Relaxed structures: CsRbMg2P2

In CsRbMg2P2, a fraction x of the Mg atoms was replaced by Cd. Every composition used one cell of 12 atoms with 4 of these sites, and the atoms and the lattice relaxed.

CsRbMg2P2 (P4mm), relaxed in r2SCAN+D4+SOC (our DFT code):
{"group": "P4mm", "cell": {"a": 4.493, "c": 8.249}, "sites": [["Cs", "1a", 0, 0, 0.0065], ["Mg", "2c", 0, 0.5, 0.6394], ["P", "1a", 0, 0, 0.4714], ["P", "1b", 0.5, 0.5, 0.8054], ["Rb", "1b", 0.5, 0.5, 0.2936]]}

CsRbMg2P2 (P4mm), relaxed in MS-PBEl (VASP):
{"group": "P4mm", "cell": {"a": 4.531, "c": 8.705}, "sites": [["Cs", "1a", 0, 0, 0.9922], ["Mg", "2c", 0, 0.5, 0.6391], ["P", "1a", 0, 0, 0.4778], ["P", "1b", 0.5, 0.5, 0.7974], ["Rb", "1b", 0.5, 0.5, 0.3101]]}

Cs2Rb2Mg3CdP4 (Fmm2), relaxed in PBEsol (our DFT code):
{"group": "Fmm2", "cell": {"a": 8.923, "b": 8.928, "c": 16.492}, "sites": [["Cd", "4a", 0, 0, 0.57], ["Cs", "8c", 0, 0.2459, 0.7509], ["Mg", "4a", 0, 0, 0.0698], ["Mg", "8b", 0.25, 0.25, 0.0699], ["P", "8c", 0, 0.2461, 0.9823], ["P", "8d", 0.2463, 0, 0.1565], ["Rb", "8d", 0.2455, 0, 0.3983]]}

CsRbMgCdP2 (Pmm2), relaxed in r2SCAN (our DFT code):
{"group": "Pmm2", "cell": {"a": 4.506, "b": 4.509, "c": 8.416}, "sites": [["Cd", "1a", 0, 0, 0.3606], ["Cs", "1b", 0, 0.5, 0.9975], ["Mg", "1d", 0.5, 0.5, 0.3608], ["P", "1b", 0, 0.5, 0.5358], ["P", "1c", 0.5, 0, 0.1883], ["Rb", "1c", 0.5, 0, 0.7014]]}

CsRbMgCdP2 (Pmm2), relaxed in PBEsol (our DFT code):
{"group": "Pmm2", "cell": {"a": 4.451, "b": 4.455, "c": 8.312}, "sites": [["Cd", "1b", 0, 0.5, 0.3602], ["Cs", "1a", 0, 0, 0.9996], ["Mg", "1c", 0.5, 0, 0.3604], ["P", "1a", 0, 0, 0.5388], ["P", "1d", 0.5, 0.5, 0.1838], ["Rb", "1d", 0.5, 0.5, 0.7016]]}

CsRbMgCdP2 (Pmm2), relaxed in r2SCAN+D4+SOC (our DFT code):
{"group": "Pmm2", "cell": {"a": 4.489, "b": 4.492, "c": 8.353}, "sites": [["Cd", "1b", 0, 0.5, 0.3605], ["Cs", "1a", 0, 0, 0.9956], ["Mg", "1c", 0.5, 0, 0.3607], ["P", "1a", 0, 0, 0.537], ["P", "1d", 0.5, 0.5, 0.1866], ["Rb", "1d", 0.5, 0.5, 0.7041]]}

CsRbMgCdP2 (Pmm2), relaxed in MS-PBEl (VASP):
{"group": "Pmm2", "cell": {"a": 4.526, "b": 4.529, "c": 8.792}, "sites": [["Cd", "1a", 0, 0, 0.3608], ["Cs", "1b", 0, 0.5, 0.0089], ["Mg", "1d", 0.5, 0.5, 0.361], ["P", "1b", 0, 0.5, 0.5307], ["P", "1c", 0.5, 0, 0.1943], ["Rb", "1c", 0.5, 0, 0.6887]]}

Cs2Rb2MgCd3P4 (Fmm2), relaxed in PBEsol (our DFT code):
{"group": "Fmm2", "cell": {"a": 8.919, "b": 8.921, "c": 16.675}, "sites": [["Cd", "4a", 0, 0, 0.07], ["Cd", "8b", 0.25, 0.25, 0.0699], ["Cs", "8d", 0.2459, 0, 0.2496], ["Mg", "4a", 0, 0, 0.5697], ["P", "8c", 0, 0.2461, 0.6595], ["P", "8d", 0.2459, 0, 0.4791], ["Rb", "8c", 0, 0.2455, 0.8999]]}

CsRbCd2P2 (P4mm), relaxed in r2SCAN+D4+SOC (our DFT code):
{"group": "P4mm", "cell": {"a": 4.52, "c": 8.376}, "sites": [["Cd", "2c", 0, 0.5, 0.6395], ["Cs", "1b", 0.5, 0.5, 0.0021], ["P", "1a", 0, 0, 0.8204], ["P", "1b", 0.5, 0.5, 0.4558], ["Rb", "1a", 0, 0, 0.2982]]}

CsRbCd2P2 (P4mm), relaxed in MS-PBEl (VASP):
{"group": "P4mm", "cell": {"a": 4.561, "c": 8.771}, "sites": [["Cd", "2c", 0, 0.5, 0.6392], ["Cs", "1a", 0, 0, 0.9902], ["P", "1a", 0, 0, 0.4616], ["P", "1b", 0.5, 0.5, 0.8132], ["Rb", "1b", 0.5, 0.5, 0.3122]]}
